Relaxed structures: Sr2Rh4AgSn3

One point defect at a time was put into Sr2Rh4AgSn3: Sn-on-Rh antisite (site 1 of 3); Ag-on-Rh antisite (site 2 of 3). The perfect cell has 30 atoms. Its lattice was held, and the atoms relaxed.

Sr2Rh4AgSn3 (P-4m2), relaxed in r2SCAN:
{"group": "P-4m2", "cell": {"a": 4.466, "c": 10.916}, "sites": [["Ag", "1c", 0.5, 0.5, 0.5], ["Rh", "1a", 0, 0, 0], ["Rh", "1b", 0.5, 0.5, 0], ["Rh", "2g", 0, 0.5, 0.3638], ["Sn", "1d", 0, 0, 0.5], ["Sn", "2g", 0, 0.5, 0.1252], ["Sr", "2g", 0, 0.5, 0.7477]]}

Sr2Rh4AgSn3 (P-4m2), relaxed in PBEsol:
{"group": "P-4m2", "cell": {"a": 4.403, "c": 10.965}, "sites": [["Ag", "1c", 0.5, 0.5, 0.5], ["Rh", "1a", 0, 0, 0], ["Rh", "1b", 0.5, 0.5, 0], ["Rh", "2g", 0, 0.5, 0.3628], ["Sn", "1d", 0, 0, 0.5], ["Sn", "2g", 0, 0.5, 0.1267], ["Sr", "2g", 0, 0.5, 0.7466]]}

Sr2Rh4AgSn3 (P-4m2), relaxed in r2SCAN+rVV10:
{"group": "P-4m2", "cell": {"a": 4.438, "c": 10.904}, "sites": [["Ag", "1c", 0.5, 0.5, 0.5], ["Rh", "1a", 0, 0, 0], ["Rh", "1b", 0.5, 0.5, 0], ["Rh", "2g", 0, 0.5, 0.3635], ["Sn", "1d", 0, 0, 0.5], ["Sn", "2g", 0, 0.5, 0.1257], ["Sr", "2g", 0, 0.5, 0.7475]]}

A neutral Sn-on-Rh antisite (site 1 of 3) in Sr2Rh4AgSn3 (P-4m2), 30-atom cell, relaxed in r2SCAN:
{"group": "C222", "cell": {"a": 6.316, "b": 18.949, "c": 10.916}, "sites": [["Ag", "2c", 0, 0.5, 0.5], ["Ag", "4h", 0, 0.1705, 0.5], ["Rh", "2b", 0, 0.5, 0], ["Rh", "4g", 0, 0.1619, 0], ["Rh", "4g", 0, 0.3348, 0], ["Rh", "4k", 0.25, 0.25, 0.3575], ["Rh", "8l", 0.2475, 0.4149, 0.6267], ["Sn", "2a", 0, 0, 0], ["Sn", "2d", 0, 0, 0.5], ["Sn", "4h", 0, 0.3289, 0.5], ["Sn", "4k", 0.25, 0.25, 0.1194], ["Sn", "8l", 0.2268, 0.4134, 0.8601], ["Sr", "4k", 0.25, 0.25, 0.7486], ["Sr", "8l", 0.2388, 0.0853, 0.2594]]}

A neutral Sn-on-Rh antisite (site 1 of 3) in Sr2Rh4AgSn3 (P-4m2), 30-atom cell, relaxed in PBEsol:
{"group": "C222", "cell": {"a": 6.226, "b": 18.679, "c": 10.965}, "sites": [["Ag", "2c", 0, 0.5, 0.5], ["Ag", "4h", 0, 0.1708, 0.5], ["Rh", "2b", 0, 0.5, 0], ["Rh", "4g", 0, 0.1606, 0], ["Rh", "4g", 0, 0.3349, 0], ["Rh", "4k", 0.25, 0.25, 0.356], ["Rh", "8l", 0.2478, 0.4148, 0.6276], ["Sn", "2a", 0, 0, 0], ["Sn", "2d", 0, 0, 0.5], ["Sn", "4h", 0, 0.3288, 0.5], ["Sn", "4k", 0.25, 0.25, 0.1204], ["Sn", "8l", 0.2251, 0.4136, 0.8583], ["Sr", "4k", 0.25, 0.25, 0.7478], ["Sr", "8l", 0.238, 0.0853, 0.2609]]}

A neutral Sn-on-Rh antisite (site 1 of 3) in Sr2Rh4AgSn3 (P-4m2), 30-atom cell, relaxed in r2SCAN+rVV10:
{"group": "C222", "cell": {"a": 6.277, "b": 18.83, "c": 10.904}, "sites": [["Ag", "2c", 0, 0.5, 0.5], ["Ag", "4h", 0, 0.1707, 0.5], ["Rh", "2b", 0, 0.5, 0], ["Rh", "4g", 0, 0.1613, 0], ["Rh", "4g", 0, 0.3349, 0], ["Rh", "4k", 0.25, 0.25, 0.3568], ["Rh", "8l", 0.2475, 0.4148, 0.6267], ["Sn", "2a", 0, 0, 0], ["Sn", "2d", 0, 0, 0.5], ["Sn", "4h", 0, 0.3287, 0.5], ["Sn", "4k", 0.25, 0.25, 0.1196], ["Sn", "8l", 0.2263, 0.4136, 0.8593], ["Sr", "4k", 0.25, 0.25, 0.7485], ["Sr", "8l", 0.2386, 0.0853, 0.2598]]}

A neutral Ag-on-Rh antisite (site 2 of 3) in Sr2Rh4AgSn3 (P-4m2), 30-atom cell, relaxed in r2SCAN:
{"group": "C222", "cell": {"a": 6.316, "b": 18.949, "c": 10.916}, "sites": [["Ag", "2b", 0, 0.5, 0], ["Ag", "2c", 0, 0.5, 0.5], ["Ag", "4h", 0, 0.167, 0.5], ["Rh", "2a", 0, 0, 0], ["Rh", "4g", 0, 0.1676, 0], ["Rh", "4g", 0, 0.3347, 0], ["Rh", "4k", 0.25, 0.25, 0.3631], ["Rh", "8l", 0.2481, 0.4166, 0.634], ["Sn", "2d", 0, 0, 0.5], ["Sn", "4h", 0, 0.3321, 0.5], ["Sn", "4k", 0.25, 0.25, 0.1256], ["Sn", "8l", 0.2382, 0.0862, 0.8694], ["Sr", "4k", 0.25, 0.25, 0.7446], ["Sr", "8l", 0.247, 0.4158, 0.2567]]}

A neutral Ag-on-Rh antisite (site 2 of 3) in Sr2Rh4AgSn3 (P-4m2), 30-atom cell, relaxed in PBEsol:
{"group": "C222", "cell": {"a": 6.226, "b": 18.679, "c": 10.965}, "sites": [["Ag", "2b", 0, 0.5, 0], ["Ag", "2c", 0, 0.5, 0.5], ["Ag", "4h", 0, 0.1671, 0.5], ["Rh", "2a", 0, 0, 0], ["Rh", "4g", 0, 0.1677, 0], ["Rh", "4g", 0, 0.3348, 0], ["Rh", "4k", 0.25, 0.25, 0.3622], ["Rh", "8l", 0.2483, 0.4167, 0.635], ["Sn", "2d", 0, 0, 0.5], ["Sn", "4h", 0, 0.3323, 0.5], ["Sn", "4k", 0.25, 0.25, 0.1272], ["Sn", "8l", 0.2385, 0.0861, 0.8683], ["Sr", "4k", 0.25, 0.25, 0.7435], ["Sr", "8l", 0.2467, 0.4159, 0.2576]]}

A neutral Ag-on-Rh antisite (site 2 of 3) in Sr2Rh4AgSn3 (P-4m2), 30-atom cell, relaxed in r2SCAN+rVV10:
{"group": "C222", "cell": {"a": 6.277, "b": 18.83, "c": 10.904}, "sites": [["Ag", "2b", 0, 0.5, 0], ["Ag", "2c", 0, 0.5, 0.5], ["Ag", "4h", 0, 0.1671, 0.5], ["Rh", "2a", 0, 0, 0], ["Rh", "4g", 0, 0.1676, 0], ["Rh", "4g", 0, 0.3348, 0], ["Rh", "4k", 0.25, 0.25, 0.3627], ["Rh", "8l", 0.2481, 0.4167, 0.6343], ["Sn", "2d", 0, 0, 0.5], ["Sn", "4h", 0, 0.3321, 0.5], ["Sn", "4k", 0.25, 0.25, 0.126], ["Sn", "8l", 0.2384, 0.0861, 0.869], ["Sr", "4k", 0.25, 0.25, 0.7445], ["Sr", "8l", 0.2469, 0.4159, 0.2568]]}
